Monoclinic Zn6SeTe5 from first principles

The starting structure is that of ZnTe (F-43m), with 1/6 of the Te replaced by Se in one ordered arrangement.

The geometry is from PBEsol (Quantum ESPRESSO, 45 Ry cutoff) under symmetry constraints. Single-point runs followed with the hybrid HSE06@PBE (GPAW). Values from the machine-learned potential SevenNet-0+D3(BJ) follow a separate relaxation.

Computing times, on virtual CPUs of a shared server
Method | k-points | One run
PBEsol (Quantum ESPRESSO) | 5×5×3 | 2.5 min on 8 CPUs
r2SCAN (VASP) | 5×5×3 | not given
HSE06@PBE (GPAW) | 3×3×2 | not given
SevenNet-0+D3(BJ) | n/a | under 1 s on 1 CPU
One run is the wall time to compute the 12-atom cell from scratch, at fixed geometry with those k-points, plus any analysis of its bands, orbitals and charges, which differs between methods.

Spin-orbit coupling is left out of the properties listed below, though the crystal holds Te.

The crystal is monoclinic (C2). Its primitive cell in extended XYZ format, in Å:
12
Lattice="6.7045 -2.9951 -0.0017 6.7045 2.9951 -0.0017 -2.6838 0 8.0564" pbc="T T T"
Zn 4.71 0.069 5.947
Zn 8.726 0.027 7.38
Zn 1.999 0.027 0.673
Zn 6.015 0.069 2.106
Zn 10.151 -0.094 3.395
Zn 0.574 -0.094 4.658
Se 5.363 1.487 4.027
Te 6.704 1.491 -0.002
Te 4.029 -1.494 1.384
Te 8.034 -1.495 2.718
Te 2.691 -1.495 5.335
Te 6.696 -1.494 6.669

At 0 K, SevenNet-0+D3(BJ) finds no imaginary vibration at the zone centre.

Property | Method and value
Band gap (eV) | PBEsol gives 1.14, HSE06@PBE gives 2.09
Formation energy (eV/atom) | PBEsol gives −0.428, SevenNet-0+D3(BJ) gives −0.435
Volume per atom (Å³) | PBEsol gives 26.96, SevenNet-0+D3(BJ) gives 27.23
Bulk modulus (GPa) | SevenNet-0+D3(BJ) gives 50
Harmonic-mean electron mass (m_e) | PBEsol gives 0.085

In PBEsol the gap is direct; the valence edge is mainly Te p; the conduction edge is mainly Zn s and Te s.